Orthorhombic W2S2TeSe from first principles

W2S2TeSe was derived from ReSTe (F-43m) by making a 1 + 1 superlattice of Te and Se (001) planes, then replacing Re by W.

r2SCAN: meta-GGA DFT (VASP), gave the structure
HSE06: hybrid DFT (VASP), at the r2SCAN geometry
PBEsol: plane-wave DFT (VASP), relaxed for itself
PET-MAD-S 1.6: machine-learned potential, relaxed for itself

Computing times, on virtual CPUs of a shared Intel Xeon server
Method | k-points | One run
r2SCAN (VASP) | 7×7×7 | not given
r2SCAN (GPAW) | 7×7×7 | 5.7 min on 8 CPUs
PBEsol (VASP) | 7×7×7 | not given
r2SCAN-L (VASP) | 7×7×7 | not given
HSE06 (VASP) | 6×6×6 | not given
PET-MAD-S 1.6 | n/a | under 1 s on 1 CPU
One run is the wall time to compute the 12-atom cell from scratch, at fixed geometry with those k-points, plus any analysis of its bands, orbitals and charges, which differs between methods. HSE06 (VASP) takes its exact exchange from every second k-point along each axis.

The formation energy's elemental references include the S8 molecule. HSE06 tends to make a metal's bands too wide and its moments too large, so a GGA is often nearer to measurement. The density of states is a broadened average over interpolated bands, and can be 20% or more from the value at the Fermi level itself.

The crystal is orthorhombic (Imm2). Its primitive cell in POSCAR format:
W2S2TeSe
1.0
6.9194 0 0
0 7.2428 0
-3.4597 -3.6214 5.0803
S Se Te W
4 2 2 4
Direct
0.1269 0.3701 0.2539
0.5874 0.8675 0.735
0.1269 0.8837 0.2539
0.1477 0.8675 0.735
0.6379 0.8937 0.2758
0.6379 0.3821 0.2758
0.1246 0.3747 0.7495
0.6248 0.3747 0.7495
0.8964 0.7123 0.7928
0.3172 0.0965 0.193
0.8964 0.0804 0.7928
0.8759 0.0965 0.193

Formation energy (eV/atom): r2SCAN gives −0.518, PBEsol gives −0.500, PET-MAD-S 1.6 gives −0.569
Volume per atom (Å³): r2SCAN gives 21.22, PBEsol gives 20.43, PET-MAD-S 1.6 gives 20.94
Bulk modulus (GPa): PET-MAD-S 1.6 gives 65
Density of states within 0.4 eV of E_F (states/eV per atom): r2SCAN gives 0.46, HSE06 gives 0.32, PBEsol gives 0.50

It has no band gap in r2SCAN, and the states at the Fermi level are mainly W d. It has none in HSE06 either.

At 0 K, PET-MAD-S 1.6 finds no imaginary vibration in a supercell of 24 atoms.